Trigonal ZrTiNi2Si2 from first principles

ZrTiNi2Si2 was built from ZrTiPt2Si2 (R3m; itself made from TiPtGe by substitution) by replacing Pt by Ni.

VASP relaxed the cell in HSE06, with PBE PAW potentials (Si, Ti_sv, Ni, Zr_sv), a 450 eV cutoff, Gaussian smearing of 0.02 eV, 25% exact exchange screened at 0.2 1/Å, and energies, forces and stresses corrected to twice the k-points along each axis by r2SCAN's change. That geometry also served for RPA@r2SCAN (VASP). A copy was also relaxed with r2SCAN (VASP).

Computing times, on virtual CPUs of a shared AMD EPYC server
Method | k-points | One run
HSE06 (VASP) | 3×3×3 | 11 min on 1 CPU
r2SCAN (VASP) | 7×7×7 | 3.9 min on 1 CPU
LAK (VASP) | 7×7×7 | 4.7 min on 2 CPUs
OFR2 (VASP) | 7×7×7 | 1.9 min on 1 CPU
RPA@r2SCAN (VASP) | n/a | 67 min on 16 CPUs
One run is the wall time to compute the 6-atom cell from scratch, at fixed geometry with those k-points, plus any analysis of its bands, orbitals and charges, which differs between methods. Semilocal runs correct the energies, forces and stresses of HSE06 (VASP) for a coarse k-mesh, and a single run's time leaves them out. The RPA's time for a cell covers about twenty starts of its program, on the primitive cell and several k-meshes, which count as one run.

The properties listed below are for a state with no moment on Ni. The RPA's numerical error is about 5 meV per atom in a crystal with a clear gap and 15 in one without, or at times three times that, so it doesn't resolve smaller differences. Its formation energies count from magnetic elements whose own energies can be 0.1 to 0.2 eV per atom off. The HSE06 k-mesh is coarse, which can put its gap about 0.1 eV off.

The crystal is trigonal, R3m (No. 160, hexagonal axes), with a = 3.987 Å, c = 19.653 Å. Its sites are Si 3a (0, 0, 0.7466), 3a (0, 0, 0.2544); Ti 3a (0, 0, 0.0005); Zr 3a (0, 0, 0.5000); Ni 3a (0, 0, 0.1208), 3a (0, 0, 0.6277).

Method | Band gap (eV) | Formation energy (eV/atom) | Volume per atom (Å³) | Bulk modulus (GPa)
HSE06 | 1.01 | −0.856 | 15.03 | 167
r2SCAN | 0.86 | −0.834 | 15.21 | 162
RPA@r2SCAN | n/a | −0.734 | n/a | n/a

In HSE06 the gap is indirect; the valence edge is mainly Ti d, Zr d and Ni p.

At 0 K, PBEsol in the program Quantum ESPRESSO finds no imaginary vibration at the zone centre.